Monoclinic CaGeTeSe from first principles

CaGeTeSe was modelled from CaGeTe2 (R-3m) by replacing 50% of the Te by Se in an ordered pattern.

Method
We optimised the atoms and lattice with plane-wave r2SCAN in our DFT code, keeping the symmetry. We then ran the hybrid HSE06 (VASP) on the result. For comparison we relaxed it with PBEsol (our DFT code) and the machine-learned potential PET-MAD-S 1.6.

Computing times, on virtual CPUs of a shared AMD EPYC server
Method | k-points | One run
r2SCAN (our DFT code) | 6×4×4 | 65 s on 1 CPU
PBEsol (our DFT code) | 6×4×4 | 52 s on 1 CPU
GLLB-SC (GPAW) | 6×4×4 | not given
rMGGAC (VASP) | 6×4×4 | not given
HSE06 (VASP) | 3×2×2 | not given
DD-r2SCANH (VASP) | 3×2×2 | not given
PET-MAD-S 1.6 | n/a | under 1 s on 1 CPU
One run is the wall time to compute the 8-atom cell from scratch, at fixed geometry with those k-points, plus any analysis of its bands, orbitals and charges, which differs between methods. One run of DD-r2SCANH (VASP) leaves out the run for its permittivity.

A machine-learned potential finds that this structure, once disturbed, distorts and gains at least 14 meV per atom. Spin-orbit coupling is left out of the properties listed below, though the crystal holds Te. A review of the runs doubts the band gap from rMGGAC (VASP), as the run may have ended in a false, metastable or unconverged electronic or spin state.

Structure
Monoclinic, P2/m (No. 10), with a = 7.364 Å, b = 4.249 Å, c = 7.425 Å, β = 109.3°
Ca 1a (0, 0, 0), 1e (1/2, 1/2, 0)
Ge 1f (0, 1/2, 1/2), 1g (1/2, 0, 1/2)
Te 2m (0.245, 0, 0.734)
Se 2n (0.253, 1/2, 0.260)

Properties
Band gap (eV): r2SCAN gives 1.58, HSE06 gives 1.90, PBEsol gives 1.26
Formation energy (eV/atom): r2SCAN gives −0.982, PBEsol gives −0.903, PET-MAD-S 1.6 gives −1.012
Volume per atom (Å³): r2SCAN gives 27.40, PBEsol gives 26.39, PET-MAD-S 1.6 gives 27.50
Bulk modulus (GPa): PBEsol gives 51, PET-MAD-S 1.6 gives 49
Harmonic-mean electron mass (m_e): r2SCAN gives 0.242, PBEsol gives 0.205
Harmonic-mean hole mass (m_e): r2SCAN gives 0.48, PBEsol gives 0.52
Mean electronic permittivity: r2SCAN gives 10.83

In r2SCAN the gap is direct in this ordered cell; the valence edge is mainly Te p, Se p and Ge s. GLLB-SC in the program GPAW disagrees on the harmonic-mean hole mass, giving 0.75 m_e.

Stability
At 0 K, r2SCAN finds it unstable, with imaginary vibration at the zone centre (down to 77i cm⁻¹).